Trigonal FeNiSbBr from first principles

FeNiSbBr was modelled from FeNiAsBr (P3m1; itself made from NiTe by substitution) by replacing As by Sb.

Method
Structure relaxed by PBEsol in the program VASP.

Computing times, on virtual CPUs of a shared server
Method | k-points | One run
PBEsol (VASP) | 12×12×6 | 3.7 min on 2 CPUs
One run is the wall time to compute the 4-atom cell from scratch, at fixed geometry with those k-points, plus any analysis of its bands, orbitals and charges, which differs between methods.

The cell's proportions changed by 28% as it relaxed. A machine-learned potential finds that this structure, once disturbed, distorts and gains at least 131 meV per atom. The density of states is a broadened average over interpolated bands, and can be 20% or more from the value at the Fermi level itself. The formation energy's elemental references include the Br2 molecule. The Fermi velocity is from interpolated bands, which at times puts it 10 to 20% too low. The spins were started parallel, and another order may lie lower.

Structure
data_FeNiSbBr
_symmetry_space_group_name_H-M 'P3m1'
_symmetry_Int_Tables_number 156
_cell_length_a 3.863
_cell_length_b 3.863
_cell_length_c 5.374
_cell_angle_alpha 90
_cell_angle_beta 90
_cell_angle_gamma 120
loop_
_atom_site_label
_atom_site_fract_x
_atom_site_fract_y
_atom_site_fract_z
Fe1 0 0 0.0023
Ni1 0 0 0.4823
Sb1 0.3333 0.6667 0.2553
Br1 0.6667 0.3333 0.7601

Stability
In PBEsol it is unstable against its elements.

Properties
Property | PBEsol
Formation energy (eV/atom) | 0.119
Spin moment per atom (μB) | 0.51
Volume per atom (Å³) | 17.36
Density of states at E_F (states/eV per atom) | 1.29
Mean Fermi velocity (10⁵ m/s) | 1.8

It has no band gap in PBEsol, and the states at the Fermi level are mainly Fe d. The machine-learned potential MACE-MPA-0 has no result, as it relaxes the crystal to another structure.